Fe3PtSb12 (R-3)

The starting structure is that of Co3NiSb12 (R-3), with Co replaced by Fe, and Ni replaced by Pt.

Method
VASP relaxed the atoms and the lattice in PBE, with PBE PAW potentials (Fe_pv, Sb, Pt), a 520 eV cutoff, Gaussian smearing of 0.1 eV and 4×4×4 k-points along the computed cell's own vectors. The spins are collinear and spin–orbit coupling is left out, so no moment has an orbital part. An atom's moment is the part within a sphere round it, so the atoms' moments needn't add up to the cell's. In a test, such moments on V to Ni lay typically 0.2 to 0.4 μB from measured ordered moments. In a test, a search of spin orders like the one below ended with antiparallel spins for three in four known antiferromagnets, and with parallel ones for seven in eight ferromagnets.

Computing times, on virtual CPUs of a shared Intel Xeon server
Method | k-points | Work | Runs | Total CPU time
PBE (VASP) | 4×4×4 | 1 cell of 16 atoms, relaxed | 3 | 5.6 h
A total includes any relaxation, mostly from another method's geometry, and further runs for band edges, spin states, other properties or references, whose cells and meshes can differ.

The PBE formation energy is against the pure elements, each relaxed by the same method, and has no fitted corrections. In a test on known compounds, such values lay typically 0.05 eV per atom from measured enthalpies, and over 0.18 in one case of ten. It doesn't show whether the crystal is stable against other compounds.

Structure
The crystal is trigonal (R-3). Its 16-atom cell in JSON:
{"lattice_angstrom": [[6.5343, 3.7726, 2.6647], [-6.5343, 3.7726, 2.6647], [0.0, -7.5452, 2.6647]], "species": ["Fe", "Fe", "Fe", "Sb", "Sb", "Sb", "Sb", "Sb", "Sb", "Sb", "Sb", "Sb", "Sb", "Sb", "Sb", "Pt"], "fractional": [[0.0, 0.0, 0.5], [0.5, 0.0, 0.0], [0.0, 0.5, 0.0], [0.8396, 0.1699, 0.3298], [0.1604, 0.8301, 0.6702], [0.1459, 0.4956, 0.3301], [0.8541, 0.5044, 0.6699], [0.1699, 0.3298, 0.8396], [0.8301, 0.6702, 0.1604], [0.4956, 0.3301, 0.1459], [0.5044, 0.6699, 0.8541], [0.3298, 0.8396, 0.1699], [0.6702, 0.1604, 0.8301], [0.3301, 0.1459, 0.4956], [0.6699, 0.8541, 0.5044], [0.5, 0.5, 0.5]]}

Spin moments in μB, in the same order of atoms:
PBE: 0.70 0.70 0.70 −0.01 −0.01 0.00 0.00 −0.01 −0.01 0.00 0.00 −0.01 −0.01 0.00 0.00 −0.02

Results
Property | Method and value
Net spin moment of the 16-atom cell | PBE gives 1.96 μB
Formation energy | PBE gives −0.133 eV/atom
Volume | PBE gives 24.63 Å³ per atom

In PBE the state given has parallel spins, and no gap or one of under 0.1 eV. Its spins started with sizes of 3 μB on Fe. The crystal was first relaxed from a start with parallel spins, and one other pattern of signs was then tried at that geometry. The first state is the one given. The other had antiparallel spins that don't cancel, with a net moment of 1.04 μB for this cell, and lay 15 meV per atom of Fe above it. An order that wasn't tried may lie lower. The relaxation kept the symmetry of the atoms and their starting spins. Any distortions of under 0.02 Å were then averaged out.